Relaxed structures: SiO2

In SiO2, every Si atom was replaced by C, Ge or Sn. Each began in the structure of SiO2, and the atoms and the lattice relaxed within its symmetry.

SiO2 (Cc), relaxed in TM (VASP):
{"group": "Cc", "cell": {"a": 5.027, "b": 8.413, "c": 8.163, "beta": 93.08}, "sites": [["O", "4a", 0.0388, 0.1725, 0.1873], ["O", "4a", 0.0716, 0.0764, 0.4962], ["O", "4a", 0.192, 0.2159, 0.8877], ["O", "4a", 0.195, 0.3701, 0.4271], ["Si", "4a", 0.0005, 0.1118, 0.0005], ["Si", "4a", 0.4965, 0.2754, 0.874]]}

CO2 (Cc), relaxed in TM (VASP):
{"group": "Cc", "cell": {"a": 4.048, "b": 6.923, "c": 6.719, "beta": 91.41}, "sites": [["C", "4a", 0.4899, 0.282, 0.8737], ["C", "4a", 0.4935, 0.3757, 0.5008], ["O", "4a", 0.0894, 0.0694, 0.5053], ["O", "4a", 0.1097, 0.2014, 0.1811], ["O", "4a", 0.1555, 0.237, 0.8565], ["O", "4a", 0.1565, 0.3798, 0.4554]]}
